Relaxed structures: Ti2Co3Si

In Ti2Co3Si, every Ti atom was replaced by Mn, Hf or Ta. Each began in the structure of Ti2Co3Si, and the atoms and the lattice relaxed within its symmetry.

Ti2Co3Si (P63/mmc), relaxed in r2SCAN (our DFT code):
{"group": "P6_3/mmc", "cell": {"a": 4.784, "c": 7.296}, "sites": [["Co", "6h", 0.1708, 0.3417, 0.75], ["Si", "2a", 0, 0, 0], ["Ti", "4f", "1/3", "2/3", 0.0612]]}

Ti2Co3Si (P63/mmc), relaxed in PBEsol (our DFT code):
{"group": "P6_3/mmc", "cell": {"a": 4.764, "c": 7.276}, "sites": [["Co", "6h", 0.1711, 0.3423, 0.75], ["Si", "2a", 0, 0, 0], ["Ti", "4f", "1/3", "2/3", 0.0614]]}

Ti2Co3Si (P63/mmc), relaxed in rMS-RPBEl (VASP):
{"group": "P6_3/mmc", "cell": {"a": 4.797, "c": 7.314}, "sites": [["Co", "6h", 0.1709, 0.3417, 0.75], ["Si", "2a", 0, 0, 0], ["Ti", "4f", "1/3", "2/3", 0.061]]}

Ti2Co3Si (P63/mmc), relaxed in HSE06 (our DFT code):
{"group": "P6_3/mmc", "cell": {"a": 4.807, "c": 7.136}, "sites": [["Co", "6h", 0.1706, 0.3412, 0.75], ["Si", "2a", 0, 0, 0], ["Ti", "4f", "1/3", "2/3", 0.0599]]}

Mn2Co3Si (P63/mmc), spin-polarized, relaxed in PBEsol (our DFT code):
{"group": "P6_3/mmc", "cell": {"a": 4.665, "c": 7.216}, "sites": [["Co", "6h", 0.1718, 0.3436, 0.75], ["Mn", "4f", "1/3", "2/3", 0.0631], ["Si", "2a", 0, 0, 0]]}

Mn2Co3Si (P63/mmc), spin-polarized, relaxed in rMS-RPBEl (VASP):
{"group": "P6_3/mmc", "cell": {"a": 4.712, "c": 7.549}, "sites": [["Co", "6h", 0.1714, 0.3427, 0.75], ["Mn", "4f", "1/3", "2/3", 0.0633], ["Si", "2a", 0, 0, 0]]}

Hf2Co3Si (P63/mmc), relaxed in PBEsol (our DFT code):
{"group": "P6_3/mmc", "cell": {"a": 4.934, "c": 7.506}, "sites": [["Co", "6h", 0.169, 0.338, 0.75], ["Hf", "4f", "1/3", "2/3", 0.0609], ["Si", "2a", 0, 0, 0]]}

Hf2Co3Si (P63/mmc), relaxed in rMS-RPBEl (VASP):
{"group": "P6_3/mmc", "cell": {"a": 4.961, "c": 7.506}, "sites": [["Co", "6h", 0.1688, 0.3377, 0.75], ["Hf", "4f", "1/3", "2/3", 0.0604], ["Si", "2a", 0, 0, 0]]}

Hf2Co3Si (P63/mmc), relaxed in HSE06 (our DFT code):
{"group": "P6_3/mmc", "cell": {"a": 5.007, "c": 7.367}, "sites": [["Co", "6h", 0.1678, 0.3355, 0.75], ["Hf", "4f", "1/3", "2/3", 0.0583], ["Si", "2a", 0, 0, 0]]}

Ta2Co3Si (P63/mmc), relaxed in r2SCAN (our DFT code):
{"group": "P6_3/mmc", "cell": {"a": 4.804, "c": 7.499}, "sites": [["Co", "6h", 0.1692, 0.3384, 0.75], ["Si", "2a", 0, 0, 0], ["Ta", "4f", "1/3", "2/3", 0.0598]]}

Ta2Co3Si (P63/mmc), relaxed in PBEsol (our DFT code):
{"group": "P6_3/mmc", "cell": {"a": 4.795, "c": 7.461}, "sites": [["Co", "6h", 0.1694, 0.3389, 0.75], ["Si", "2a", 0, 0, 0], ["Ta", "4f", "1/3", "2/3", 0.0597]]}

Ta2Co3Si (P63/mmc), relaxed in rMS-RPBEl (VASP):
{"group": "P6_3/mmc", "cell": {"a": 4.808, "c": 7.487}, "sites": [["Co", "6h", 0.1696, 0.3391, 0.75], ["Si", "2a", 0, 0, 0], ["Ta", "4f", "1/3", "2/3", 0.0602]]}

Mn2Co3Si (P63/mmc), held on the lattice of Ti2Co3Si, spin-polarized, relaxed in r2SCAN (our DFT code):
{"group": "P6_3/mmc", "cell": {"a": 4.784, "c": 7.296}, "sites": [["Co", "6h", 0.172, 0.344, 0.75], ["Mn", "4f", "1/3", "2/3", 0.063], ["Si", "2a", 0, 0, 0]]}

Mn2Co3Si (P63/mmc), held on the lattice of Ti2Co3Si, spin-polarized, relaxed in PBEsol (our DFT code):
{"group": "P6_3/mmc", "cell": {"a": 4.764, "c": 7.276}, "sites": [["Co", "6h", 0.1717, 0.3433, 0.75], ["Mn", "4f", "1/3", "2/3", 0.0624], ["Si", "2a", 0, 0, 0]]}

Mn2Co3Si (P63/mmc), held on the lattice of Ti2Co3Si, spin-polarized, relaxed in rMS-RPBEl (VASP):
{"group": "P6_3/mmc", "cell": {"a": 4.797, "c": 7.314}, "sites": [["Co", "6h", 0.1718, 0.3436, 0.75], ["Mn", "4f", "1/3", "2/3", 0.0623], ["Si", "2a", 0, 0, 0]]}
